Relaxed structures: PtPd3Ga4

One point defect at a time was put into PtPd3Ga4: Pd vacancy; Pt vacancy; Pd-on-Pt antisite. The perfect cell has 32 atoms. Its lattice was held, and the atoms relaxed.

A neutral Pd vacancy in PtPd3Ga4 (R3), 32-atom cell, relaxed in r2SCAN:
31
Lattice="0 0 -8.4623 0 8.0321 2.8208 6.956 -4.016 2.8208" pbc="T T T"
Pt 0.011 4.019 -6.848
Pd 1.763 1.869 -5.651
Ga 5.218 -1.737 -4.807
Ga 2.386 -0.641 -4.796
Ga 1.728 4.265 -4.784
Pt 3.463 6.02 -4.04
Ga 6.948 -4.004 -3.754
Ga 3.474 2.003 -3.732
Pd 4.221 -0.485 -2.801
Pd 0.986 2.582 -2.814
Pd 5.202 3.898 -2.791
Pd 0.736 5.566 -2.814
Ga 6.311 -1.653 -1.984
Ga 1.74 0.25 -1.98
Ga 5.852 1.374 -1.978
Ga 2.866 4.415 -1.875
Pt 3.486 2.039 -1.181
Pd 5.222 -0.145 0.007
Pd 0.744 1.577 0.003
Pd 1.772 5.869 0
Ga 5.86 -2.65 0.834
Ga 2.824 0.356 0.836
Ga 5.15 2.354 0.78
Ga 2.479 3.451 0.813
Pt 6.921 4.001 1.579
Ga 3.53 5.909 1.831
Ga 6.94 0.003 1.893
Pd 4.46 0.591 2.822
Pd 4.214 3.581 2.81
Pd 0.975 6.606 2.823
Ga 6.304 2.389 3.659

A neutral Pd vacancy in PtPd3Ga4 (R3), 32-atom cell, relaxed in PBEsol:
31
Lattice="0 0 -8.4327 0 7.9899 2.8109 6.9195 -3.995 2.8109" pbc="T T T"
Pt 0.013 3.995 -6.823
Pd 1.75 1.856 -5.634
Ga 5.187 -1.739 -4.78
Ga 2.374 -0.632 -4.781
Ga 1.72 4.239 -4.765
Pt 3.447 5.988 -4.023
Ga 6.904 -3.983 -3.74
Ga 3.455 1.993 -3.724
Pd 4.193 -0.472 -2.796
Pd 0.986 2.57 -2.806
Pd 5.175 3.867 -2.788
Pd 0.73 5.545 -2.806
Ga 6.271 -1.644 -1.978
Ga 1.729 0.245 -1.969
Ga 5.828 1.365 -1.972
Ga 2.852 4.395 -1.867
Pt 3.466 2.022 -1.181
Pd 5.192 -0.148 0.003
Pd 0.738 1.574 0.003
Pd 1.755 5.838 -0.002
Ga 5.835 -2.633 0.837
Ga 2.808 0.358 0.833
Ga 5.124 2.338 0.78
Ga 2.469 3.431 0.81
Pt 6.888 3.982 1.583
Ga 3.511 5.882 1.822
Ga 6.903 0.004 1.884
Pd 4.443 0.587 2.809
Pd 4.191 3.565 2.803
Pd 0.978 6.571 2.812
Ga 6.268 2.376 3.648

A neutral Pt vacancy in PtPd3Ga4 (R3), 32-atom cell, relaxed in r2SCAN:
{"group": "R3", "cell": {"a": 13.912, "c": 8.462}, "sites": [["Ga", "3a", 0, 0, 0.2413], ["Ga", "9b", 0.0016, 0.5002, 0.2225], ["Ga", "9b", 0.02, 0.3852, 0.7655], ["Ga", "9b", 0.0221, 0.8874, 0.7669], ["Ga", "9b", 0.0318, 0.8115, 0.0975], ["Ga", "9b", 0.1883, 0.1403, 0.4316], ["Pd", "9b", 0.0478, 0.7033, 0.3322], ["Pd", "9b", 0.0487, 0.2009, 0.3342], ["Pd", "9b", 0.13, 0.0127, 0.0024], ["Pd", "9b", 0.1593, 0.4541, 0.3304], ["Pt", "9b", 0.0002, 0.4994, 0.5228]]}

A neutral Pt vacancy in PtPd3Ga4 (R3), 32-atom cell, relaxed in PBEsol:
{"group": "R3", "cell": {"a": 13.839, "c": 8.433}, "sites": [["Ga", "3a", 0, 0, 0.2404], ["Ga", "9b", 0.0009, 0.5, 0.2225], ["Ga", "9b", 0.02, 0.3853, 0.7656], ["Ga", "9b", 0.0217, 0.8875, 0.766], ["Ga", "9b", 0.0321, 0.8118, 0.0978], ["Ga", "9b", 0.188, 0.1403, 0.4326], ["Pd", "9b", 0.0479, 0.703, 0.3321], ["Pd", "9b", 0.0486, 0.2011, 0.3339], ["Pd", "9b", 0.1302, 0.0129, 0.0021], ["Pd", "9b", 0.1581, 0.4537, 0.3304], ["Pt", "9b", 0.0001, 0.4996, 0.5232]]}

A neutral Pd-on-Pt antisite in PtPd3Ga4 (R3), 32-atom cell, relaxed in r2SCAN:
{"group": "R3", "cell": {"a": 13.912, "c": 8.462}, "sites": [["Ga", "3a", 0, 0, 0.2254], ["Ga", "9b", 0.0008, 0.5002, 0.2233], ["Ga", "9b", 0.0208, 0.3854, 0.7662], ["Ga", "9b", 0.0214, 0.8858, 0.7672], ["Ga", "9b", 0.0312, 0.812, 0.099], ["Ga", "9b", 0.1883, 0.7192, 0.0981], ["Pd", "3a", 0, 0, 0.5253], ["Pd", "9b", 0.0484, 0.7031, 0.333], ["Pd", "9b", 0.0489, 0.2024, 0.3335], ["Pd", "9b", 0.1304, 0.0124, 0.0007], ["Pd", "9b", 0.1559, 0.4521, 0.3326], ["Pt", "9b", 0.0001, 0.4997, 0.5239]]}

A neutral Pd-on-Pt antisite in PtPd3Ga4 (R3), 32-atom cell, relaxed in PBEsol:
{"group": "R3", "cell": {"a": 13.839, "c": 8.433}, "sites": [["Ga", "3a", 0, 0, 0.2253], ["Ga", "9b", 0.0005, 0.5001, 0.2231], ["Ga", "9b", 0.0206, 0.3855, 0.7663], ["Ga", "9b", 0.0212, 0.8859, 0.767], ["Ga", "9b", 0.0315, 0.8123, 0.0992], ["Ga", "9b", 0.1881, 0.719, 0.0986], ["Pd", "3a", 0, 0, 0.5252], ["Pd", "9b", 0.0484, 0.7028, 0.3329], ["Pd", "9b", 0.0488, 0.2023, 0.3333], ["Pd", "9b", 0.1307, 0.0126, 0.0005], ["Pd", "9b", 0.1554, 0.4521, 0.3325], ["Pt", "9b", 0.0001, 0.4998, 0.524]]}
